Monoclinic Mg2Zn4Se5Te from first principles

The starting structure is that of ZnSe (F-43m), with 1/3 of the Zn replaced by Mg and 1/6 of the Se replaced by Te in one ordered arrangement.

VASP relaxed the cell in HSE06, with PBE PAW potentials (Mg, Zn, Se, Te_GW), a 450 eV cutoff, Gaussian smearing of 0.02 eV, 25% exact exchange screened at 0.2 1/Å, and energies, forces and stresses corrected to twice the k-points along each axis by r2SCAN's change. That geometry also served for G0W0@r2SCAN (VASP).

Computing times, on virtual CPUs of a shared Intel Xeon server
Method | k-points | One run
HSE06 (VASP) | 3×2×3 | not given
r2SCAN (VASP) | 6×4×6 | not given
TM (VASP) | 6×4×6 | not given
GLLB-SC (GPAW) | 6×4×6 | 8.9 min on 2 CPUs
M11 (VASP) | 3×2×3 | not given
G0W0@r2SCAN (VASP) | 3×2×3 | not given
evGW@r2SCAN (VASP) | 2×2×2 | not given
One run is the wall time to compute the 12-atom cell from scratch, at fixed geometry with those k-points, plus any analysis of its bands, orbitals and charges, which differs between methods. Semilocal runs correct the energies, forces and stresses of HSE06 (VASP) for a coarse k-mesh, and a single run's time leaves them out.

The G0W0@r2SCAN gap is rough, as its basis and k-mesh aren't fully converged. Spin-orbit coupling is left out of the properties listed below, though the crystal holds Te. The HSE06 k-mesh is coarse, which can put its gap about 0.1 eV off.

data_Mg2Zn4Se5Te
_symmetry_space_group_name_H-M 'Cm'
_symmetry_Int_Tables_number 8
_cell_length_a 21.517
_cell_length_b 4.145
_cell_length_c 7.167
_cell_angle_alpha 90
_cell_angle_beta 109.29
_cell_angle_gamma 90
loop_
_atom_site_label
_atom_site_fract_x
_atom_site_fract_y
_atom_site_fract_z
Mg1 0.9983 0 0.0004
Mg2 0.1633 0 0.8481
Zn1 0.4997 0 0.495
Zn2 0.6643 0 0.3195
Zn3 0.8343 0 0.1713
Zn4 0.3394 0 0.669
Se1 0.0371 0 0.6967
Se2 0.5424 0 0.2123
Se3 0.7112 0 0.0508
Se4 0.8727 0 0.8756
Se5 0.3769 0 0.3729
Te1 0.2104 0 0.5385

Method | Band gap (eV) | Formation energy (eV/atom) | Volume per atom (Å³)
HSE06 | 2.05 | −0.979 | 25.13
G0W0@r2SCAN | 2.45 | n/a | n/a

In HSE06 the gap is direct; the conduction edge is mainly Zn s and Se s. evGW@r2SCAN tends to overestimate gaps. The self-consistent evGW@r2SCAN in the program VASP gives a band gap of 2.79 eV. M11 typically makes a semiconductor's gap 4.2 eV too wide. The hybrid M11 in the program VASP disagrees on the band gap, giving 7.10 eV. Local-orbital LDA in the program GPAW disagrees on the band gap, giving 0.83 eV.

At 0 K, the machine-learned potential PET-OMAD-S finds no imaginary vibration in a supercell of 24 atoms.